Relaxed structures: Sr2PdZnSi6

Films of Sr2PdZnSi6 with (010) faces were cut to different thicknesses. Each has the bulk's composition, and bare surfaces. Indices refer to the conventional cell of the ordered crystal (Cm). On the tetragonal axes of the simpler crystal in which Zn and Pd aren't told apart, (010) is of the type {100}. The in-plane lattice was held at the bulk's, and all atoms relaxed.

The (010) surface of Sr2PdZnSi6 (Cm), 4.4 Å film, relaxed in PBE (GPAW):
20
Lattice="8.7266 0 0 -4.3161 9.9724 0 0 0 15.2059" pbc="T T F"
Sr 6.555 4.99 6.318
Si 4.205 2.465 6.392
Sr 2.202 5.024 6.406
Si 4.639 7.601 6.42
Si 0.107 7.51 6.454
Zn 6.44 1.238 6.595
Pd 2.048 1.364 6.619
Si -0.109 2.562 6.565
Si -2.035 8.893 6.592
Si 2.364 8.664 6.718
Si 4.522 3.678 8.488
Si 0.123 3.907 8.614
Zn 4.282 6.225 8.611
Pd -0.11 6.35 8.587
Si -2.267 7.548 8.641
Sr 4.36 0.038 8.8
Si 2.265 2.524 8.752
Si 6.797 2.615 8.786
Si 2.047 7.451 8.813
Sr 8.714 0.004 8.888

The (010) surface of Sr2PdZnSi6 (Cm), 6.6 Å film, relaxed in PBE (GPAW):
30
Lattice="8.7266 0 0 -4.3161 9.9724 0 0 0 17.4117" pbc="T T F"
Zn 6.498 1.265 6.506
Si 4.3 2.543 6.548
Sr 2.213 5.013 6.51
Sr 6.553 5 6.474
Si -0.011 7.536 6.533
Si 4.437 7.545 6.543
Si -0.025 2.532 6.609
Si 2.219 8.688 6.558
Si -2.179 8.843 6.581
Pd 2.153 1.36 6.671
Sr 4.393 0.045 8.706
Sr 8.703 0.015 8.706
Si 6.773 2.505 8.706
Si 2.296 2.604 8.706
Si 4.542 3.721 8.706
Si 0.086 3.868 8.706
Zn 4.407 6.226 8.706
Pd 0.004 6.313 8.706
Si -2.118 7.537 8.706
Si 2.17 7.471 8.706
Pd 2.153 1.36 10.741
Si -0.025 2.532 10.803
Si -2.179 8.843 10.831
Zn 6.498 1.265 10.906
Si 4.3 2.543 10.864
Sr 2.213 5.013 10.902
Sr 6.553 5 10.938
Si -0.011 7.536 10.878
Si 4.437 7.545 10.868
Si 2.219 8.688 10.854

The (010) surface of Sr2PdZnSi6 (Cm), 8.8 Å film, relaxed in PBE (GPAW):
40
Lattice="8.7266 0 0 -4.3161 9.9724 0 0 0 19.6176" pbc="T T F"
Sr -2.155 5.064 6.501
Si -0.009 7.461 6.453
Si 4.437 7.526 6.521
Zn 6.495 1.179 6.576
Sr 2.209 5.039 6.557
Si 2.205 8.657 6.617
Si -2.164 8.797 6.608
Pd 2.148 1.325 6.683
Si 4.317 2.486 6.661
Si -0.02 2.497 6.762
Si 6.72 2.571 8.649
Si 2.196 2.577 8.686
Si 4.452 3.796 8.701
Si 0.038 3.976 8.716
Zn 4.399 6.292 8.746
Si -2.117 7.552 8.73
Sr 0.05 9.948 8.75
Pd 0.011 6.41 8.775
Si 2.177 7.492 8.768
Sr 4.407 9.945 8.768
Pd 2.169 1.424 10.843
Sr 6.565 4.959 10.85
Zn 6.557 1.306 10.872
Si 4.335 2.506 10.85
Si 0.041 2.566 10.888
Sr 2.208 4.962 10.868
Si 0.038 7.563 10.932
Si 2.294 8.782 10.916
Si -2.121 8.962 10.901
Si 4.562 7.558 10.968
Pd -0.01 6.311 12.935
Si -2.178 7.484 12.855
Si 4.363 3.671 13.001
Si -0.006 3.81 13.009
Zn 4.337 6.165 13.042
Si 2.159 7.472 12.957
Sr 0.003 0.078 13.117
Sr 4.367 0.053 13.06
Si 6.595 2.54 13.097
Si 2.149 2.475 13.164
